Relaxed structures: In4Al3P3As4

In In4Al3P3As4, one Al atom in 9 (site 2 of 3) was replaced by Si, Ge or Hg. All runs used one cell of 42 atoms, in which the atoms and the lattice relaxed.

Si substituting for Al (site 2 of 3) in In4Al3P3As4 (Cm), 1 in 9, relaxed in r2SCAN:
42
Lattice="-6.1964 3.577 0.0017 0.0034 7.16 0.0007 2.0707 -1.1944 -23.531" pbc="T T T"
As 0.006 2.387 -23.388
As -2.057 5.963 -23.38
As -4.125 9.542 -23.387
In 0.007 2.385 -20.762
In -2.056 5.963 -20.75
In -4.122 9.542 -20.76
P 0.009 0 -19.87
P -2.059 3.572 -19.869
P -4.126 7.157 -19.868
Al 0.01 0 -17.514
Al -2.059 3.572 -17.513
Al -4.126 7.158 -17.512
As -0.002 4.777 -16.751
As -4.115 4.775 -16.747
As -2.057 8.339 -16.748
In -4.125 4.771 -14.108
In 0.007 4.771 -14.111
In -2.059 8.349 -14.108
P -4.128 2.383 -13.262
P 0.004 2.385 -13.263
P -2.057 5.963 -13.153
Al 0.004 2.391 -10.925
Si -2.047 5.958 -10.872
Al -4.129 9.54 -10.923
P -2.065 3.614 -10.265
P -4.098 7.14 -10.263
P -0.027 7.143 -10.265
Al -2.065 3.596 -7.876
Al -4.115 7.15 -7.875
Al -0.012 7.152 -7.876
As -2.067 1.204 -7.128
As -4.141 4.766 -7.127
As 0.009 4.769 -7.126
In -2.065 1.197 -4.474
In -4.134 4.769 -4.473
In 0.006 4.771 -4.472
As -4.131 2.385 -3.474
As 0.001 2.387 -3.475
As -2.065 5.967 -3.487
In -2.065 5.967 -0.856
In 0.003 2.388 -0.846
In -4.127 9.543 -0.845

Si substituting for Al (site 2 of 3) in In4Al3P3As4 (Cm), 1 in 9, relaxed in PBEsol:
42
Lattice="-6.1793 3.567 0.0015 0.0039 7.1406 0.0005 2.0646 -1.1906 -23.4291" pbc="T T T"
As 0.005 2.382 -23.287
As -2.05 5.947 -23.276
As -4.114 9.516 -23.286
In 0.008 2.379 -20.669
In -2.05 5.947 -20.655
In -4.11 9.516 -20.668
P 0.009 0.001 -19.788
P -2.054 3.562 -19.787
P -4.114 7.138 -19.786
Al 0.01 0.001 -17.433
Al -2.053 3.562 -17.432
Al -4.116 7.139 -17.431
As -4.103 4.763 -16.671
As -0.003 4.765 -16.674
As -2.051 8.316 -16.672
In -4.113 4.758 -14.041
In 0.007 4.759 -14.044
In -2.053 8.326 -14.042
P -4.117 2.377 -13.207
P 0.004 2.379 -13.207
P -2.052 5.947 -13.101
Al 0.004 2.384 -10.871
Al -4.116 9.514 -10.87
Si -2.043 5.943 -10.823
P -2.059 3.614 -10.231
P -4.077 7.115 -10.229
P -0.035 7.119 -10.231
Al -2.06 3.59 -7.845
Al -4.101 7.129 -7.844
Al -0.015 7.131 -7.845
As -2.061 1.204 -7.099
As -4.132 4.752 -7.099
As 0.012 4.755 -7.097
In -2.059 1.196 -4.457
In -4.124 4.754 -4.457
In 0.007 4.757 -4.456
As -4.12 2.378 -3.458
As 0.001 2.38 -3.459
As -2.059 5.95 -3.476
In -2.059 5.951 -0.855
In 0.004 2.381 -0.841
In -4.115 9.516 -0.84

Si substituting for Al (site 2 of 3) in In4Al3P3As4 (Cm), 1 in 9, relaxed in HSE06:
42
Lattice="-6.1854 3.5711 0.0031 0.0087 7.1571 0.0015 2.0707 -1.1954 -23.4606" pbc="T T T"
As -4.115 2.376 -23.32
As 0.012 2.381 -23.321
As -2.046 5.956 -23.311
In -4.115 2.375 -20.694
In 0.012 2.381 -20.696
In -2.046 5.956 -20.682
P 0.011 -0.002 -19.813
P -2.052 3.568 -19.811
P -4.114 7.15 -19.809
Al 0.012 -0.002 -17.453
Al -2.052 3.567 -17.452
Al -4.114 7.15 -17.45
As -4.104 4.769 -16.685
As 0.001 4.774 -16.689
As -2.047 8.331 -16.685
In -4.11 4.768 -14.042
In 0.003 4.773 -14.047
In -2.049 8.338 -14.042
P 0.005 2.386 -13.224
P -4.114 9.536 -13.221
P -2.054 5.961 -13.083
Al -4.115 2.376 -10.883
Al 0.011 2.381 -10.885
Si -2.051 5.959 -10.79
P -2.064 3.583 -10.246
P -4.102 7.143 -10.244
P 0 7.158 -10.246
Al -2.057 3.585 -7.869
Al -4.103 7.143 -7.866
Al 0.002 7.151 -7.869
As -2.06 1.196 -7.113
As -4.124 4.762 -7.112
As 0.012 4.768 -7.118
In -2.058 1.191 -4.472
In -4.119 4.763 -4.47
In 0.011 4.769 -4.476
As 0.005 2.386 -3.474
As -2.055 5.961 -3.479
As -4.114 9.536 -3.471
In 0.007 2.386 -0.851
In -2.055 5.961 -0.855
In -4.113 9.534 -0.848

Ge substituting for Al (site 2 of 3) in In4Al3P3As4 (Cm), 1 in 9, spin-polarized, relaxed in r2SCAN:
42
Lattice="-6.213 3.5871 -0.0005 -0.0013 7.1719 -0.0002 2.0697 -1.1949 -23.5372" pbc="T T T"
As -4.141 2.394 -23.399
As -0.002 2.389 -23.399
As -2.076 5.979 -23.395
In -4.142 2.393 -20.774
In -0.001 2.39 -20.773
In -2.074 5.978 -20.768
P 0.001 0.001 -19.892
P -2.071 3.585 -19.892
P -4.146 7.175 -19.892
Al 0.001 0.001 -17.533
Al -2.072 3.585 -17.533
Al -4.146 7.174 -17.533
As -4.137 4.786 -16.778
As -0.007 4.785 -16.777
As -2.073 8.362 -16.778
In -2.071 1.196 -14.133
In -4.143 4.782 -14.133
In -0.001 4.782 -14.131
P -4.142 2.392 -13.276
P 0 2.39 -13.276
P -2.072 5.977 -13.22
Al -4.143 2.394 -10.925
Al -0.004 2.391 -10.924
Ge -2.073 5.978 -10.827
P 0.091 0.051 -10.234
P -2.07 3.482 -10.234
P -4.236 7.227 -10.236
Al 0.01 0.007 -7.864
Al -2.072 3.574 -7.864
Al -4.156 7.18 -7.865
As -4.135 4.788 -7.111
As -0.011 4.787 -7.108
As -2.073 8.358 -7.111
In -4.138 4.785 -4.466
In -0.006 4.784 -4.464
In -2.072 8.362 -4.465
As -4.141 2.391 -3.478
As 0 2.39 -3.478
As -2.072 5.977 -3.462
In 0 2.391 -0.853
In -4.144 9.563 -0.854
In -2.074 5.978 -0.84

Ge substituting for Al (site 2 of 3) in In4Al3P3As4 (Cm), 1 in 9, spin-polarized, relaxed in PBEsol:
42
Lattice="-6.1957 3.5771 -0.0004 -0.0005 7.1533 -0.0002 2.0642 -1.1917 -23.4782" pbc="T T T"
As -4.131 2.386 -23.336
As -0.001 2.384 -23.336
As -2.068 5.963 -23.331
In -4.131 2.385 -20.717
In -0.001 2.384 -20.717
In -2.067 5.962 -20.71
P 0.002 0.001 -19.843
P -2.066 3.575 -19.843
P -4.134 7.155 -19.843
Al 0.002 0.002 -17.488
Al -2.066 3.574 -17.488
Al -4.134 7.156 -17.488
As -4.125 4.773 -16.733
As -0.007 4.773 -16.732
As -2.066 8.339 -16.733
In -2.065 1.198 -14.101
In -4.135 4.767 -14.101
In 0.004 4.767 -14.1
P -4.13 2.385 -13.247
P 0 2.384 -13.247
P -2.066 5.962 -13.207
Al -4.131 2.386 -10.903
Al -0.001 2.384 -10.903
Ge -2.066 5.962 -10.833
P 0.05 0.028 -10.217
P -2.065 3.519 -10.218
P -4.182 7.183 -10.218
Al 0.001 0.002 -7.837
Al -2.067 3.575 -7.838
Al -4.135 7.156 -7.838
As -4.13 4.771 -7.091
As -0.005 4.771 -7.089
As -2.067 8.343 -7.091
In -4.129 4.77 -4.448
In -0.002 4.77 -4.447
In -2.065 8.344 -4.448
As -4.13 2.384 -3.463
As 0 2.384 -3.463
As -2.066 5.961 -3.457
In 0.001 2.385 -0.843
In -2.068 5.962 -0.837
In -4.131 9.537 -0.843

Ge substituting for Al (site 2 of 3) in In4Al3P3As4 (Cm), 1 in 9, spin-polarized, relaxed in HSE06:
42
Lattice="-6.21 3.5854 -0.0001 -0.001 7.1691 0 2.0698 -1.1949 -23.5237" pbc="T T T"
As -4.138 2.392 -23.385
As 0 2.387 -23.385
As -2.073 5.976 -23.381
In -4.139 2.391 -20.758
In -0.001 2.389 -20.758
In -2.072 5.975 -20.752
P 0.002 0 -19.882
P -2.07 3.583 -19.883
P -4.143 7.171 -19.883
Al 0.002 0.001 -17.522
Al -2.07 3.583 -17.522
Al -4.143 7.171 -17.523
As -4.134 4.783 -16.762
As -0.006 4.783 -16.761
As -2.071 8.357 -16.762
In -4.138 4.781 -14.117
In -0.002 4.78 -14.116
In -2.071 8.362 -14.117
P -4.139 2.39 -13.273
P 0 2.389 -13.273
P -2.07 5.974 -13.203
Al -4.142 2.392 -10.923
Al -0.002 2.391 -10.923
Ge -2.07 5.974 -10.807
P 0.089 0.051 -10.236
P -2.07 3.482 -10.236
P -4.232 7.223 -10.237
Al 0.012 0.007 -7.865
Al -2.07 3.571 -7.865
Al -4.154 7.177 -7.866
As -4.131 4.786 -7.106
As -0.01 4.785 -7.105
As -2.071 8.353 -7.106
In -4.136 4.783 -4.463
In -0.006 4.783 -4.462
In -2.071 8.359 -4.463
As -4.14 2.39 -3.477
As 0 2.39 -3.477
As -2.071 5.975 -3.462
In 0 2.39 -0.852
In -4.141 9.558 -0.852
In -2.072 5.975 -0.839

Hg substituting for Al (site 2 of 3) in In4Al3P3As4 (Cm), 1 in 9, spin-polarized, relaxed in r2SCAN:
42
Lattice="-6.2058 3.5829 -0.006 -0.0008 7.1645 -0.0029 2.0513 -1.1847 -23.6528" pbc="T T T"
As -4.152 2.401 -23.505
As -0.019 2.394 -23.502
As -2.091 5.983 -23.511
In -4.155 2.4 -20.865
In -0.02 2.397 -20.862
In -2.09 5.982 -20.875
P -2.087 3.597 -20.001
P -4.157 7.175 -20.003
P -0.023 7.172 -20.001
Al -2.087 3.598 -17.627
Al -4.152 7.173 -17.628
Al -0.024 7.172 -17.627
As -2.087 1.213 -16.888
As -4.164 4.783 -16.891
As -0.013 4.783 -16.883
In -2.083 1.213 -14.218
In -4.161 4.78 -14.221
In -0.005 4.778 -14.21
P -2.086 5.98 -13.457
P -4.151 2.398 -13.33
P -0.015 2.395 -13.327
Al -4.141 2.393 -10.94
Al -0.006 2.389 -10.937
Hg -2.07 5.971 -10.869
P 0.124 0.076 -10.252
P -2.073 3.437 -10.256
P -4.271 7.242 -10.262
Al 0.021 0.01 -7.913
Al -2.067 3.559 -7.916
Al -4.152 7.173 -7.922
As -4.121 4.785 -7.129
As -0.013 4.783 -7.129
As -2.068 8.341 -7.129
In -4.128 4.782 -4.513
In -0.006 4.779 -4.511
In -2.069 8.348 -4.513
As -4.136 2.389 -3.484
As 0 2.387 -3.481
As -2.066 5.969 -3.46
In -4.138 2.391 -0.867
In -0.002 2.388 -0.864
In -2.068 5.97 -0.846

Hg substituting for Al (site 2 of 3) in In4Al3P3As4 (Cm), 1 in 9, spin-polarized, relaxed in PBEsol:
42
Lattice="-6.1853 3.5709 -0.0077 -0.0007 7.1406 -0.0034 2.0389 -1.1791 -23.5655" pbc="T T T"
As -4.143 2.395 -23.417
As -0.024 2.387 -23.413
As -2.091 5.965 -23.424
In -4.144 2.393 -20.786
In -0.023 2.389 -20.782
In -2.087 5.963 -20.796
P -2.084 3.586 -19.931
P -0.027 7.148 -19.931
P -4.146 7.152 -19.934
Al -2.083 3.586 -17.559
Al -4.141 7.149 -17.561
Al -0.027 7.147 -17.559
As -2.083 1.209 -16.822
As -4.153 4.766 -16.826
As -0.015 4.767 -16.816
In -2.08 1.204 -14.163
In -4.146 4.767 -14.167
In -0.012 4.765 -14.155
P -2.083 5.96 -13.39
P -4.14 2.39 -13.284
P -0.019 2.387 -13.28
Al -4.13 2.386 -10.896
Al -0.009 2.383 -10.892
Hg -2.067 5.953 -10.837
P 0.103 0.068 -10.226
P -2.069 3.446 -10.23
P -4.244 7.21 -10.238
Al 0.016 0.011 -7.887
Al -2.063 3.552 -7.891
Al -4.139 7.15 -7.898
As -4.112 4.769 -7.107
As -0.014 4.768 -7.107
As -2.064 8.317 -7.107
In -4.115 4.768 -4.501
In -0.008 4.765 -4.499
In -2.064 8.32 -4.501
As -4.125 2.382 -3.474
As -0.003 2.381 -3.47
As -2.062 5.951 -3.447
In -4.124 2.383 -0.866
In -0.002 2.379 -0.862
In -2.06 5.95 -0.842

Hg substituting for Al (site 2 of 3) in In4Al3P3As4 (Cm), 1 in 9, spin-polarized, relaxed in HISS:
42
Lattice="-6.1675 3.5609 0.0015 0.0008 7.1233 0.0007 2.0601 -1.1892 -23.5448" pbc="T T T"
As -4.104 2.374 -23.394
As 0.005 2.369 -23.395
As -2.054 5.936 -23.4
In -4.106 2.372 -20.77
In 0.005 2.371 -20.771
In -2.051 5.934 -20.779
P -2.05 3.562 -19.922
P -4.104 7.119 -19.921
P 0.003 7.119 -19.922
Al -2.05 3.563 -17.554
Al -4.102 7.117 -17.553
Al 0.002 7.118 -17.554
As -2.051 1.193 -16.809
As -4.114 4.741 -16.809
As 0.014 4.741 -16.811
In -2.052 1.19 -14.161
In -4.112 4.743 -14.161
In 0.009 4.744 -14.164
P -2.051 5.933 -13.387
P -4.109 2.372 -13.276
P 0.004 2.373 -13.277
Al 0.002 2.374 -10.891
Al -4.11 9.496 -10.89
Hg -2.053 5.933 -10.835
P 0.12 0.069 -10.195
P -2.055 3.422 -10.194
P -4.229 7.191 -10.193
Al 0.018 0.012 -7.861
Al -2.057 3.541 -7.86
Al -4.131 7.135 -7.859
As -4.099 4.757 -7.067
As -0.014 4.758 -7.068
As -2.056 8.296 -7.067
In -4.104 4.754 -4.468
In -0.008 4.754 -4.47
In -2.056 8.302 -4.468
As -4.112 2.375 -3.453
As 0 2.375 -3.454
As -2.055 5.936 -3.431
In -4.112 2.376 -0.853
In -0.001 2.374 -0.854
In -2.054 5.935 -0.835

Hg substituting for Al (site 2 of 3) in In4Al3P3As4 (Cm), 1 in 9, spin-polarized, relaxed in HSE06:
42
Lattice="-6.2024 3.5809 0.0008 -0.0001 7.1617 0.0004 2.0697 -1.1949 -23.6783" pbc="T T T"
As -4.129 2.389 -23.523
As 0.002 2.382 -23.523
As -2.07 5.97 -23.529
In -4.133 2.388 -20.881
In 0 2.385 -20.881
In -2.069 5.969 -20.89
P -2.066 3.584 -20.024
P -4.133 7.161 -20.024
P -0.002 7.159 -20.024
Al -2.067 3.586 -17.649
Al -4.131 7.159 -17.649
Al -0.004 7.159 -17.649
As -2.067 1.202 -16.904
As -4.142 4.77 -16.903
As 0.008 4.77 -16.903
In -2.066 1.198 -14.237
In -4.139 4.771 -14.237
In 0.006 4.771 -14.237
P -2.066 5.967 -13.456
P -4.134 2.386 -13.342
P 0.001 2.386 -13.343
Al -4.133 2.386 -10.948
Al 0.002 2.386 -10.949
Hg -2.066 5.967 -10.889
P 0.125 0.07 -10.259
P -2.066 3.438 -10.258
P -4.256 7.231 -10.258
Al 0.023 0.011 -7.915
Al -2.065 3.556 -7.915
Al -4.153 7.173 -7.914
As -4.118 4.782 -7.123
As -0.012 4.782 -7.124
As -2.065 8.337 -7.123
In -4.125 4.779 -4.506
In -0.007 4.779 -4.506
In -2.066 8.344 -4.506
As -4.133 2.387 -3.479
As 0.001 2.386 -3.48
As -2.066 5.967 -3.454
In -4.136 2.389 -0.862
In -0.002 2.387 -0.863
In -2.067 5.968 -0.84
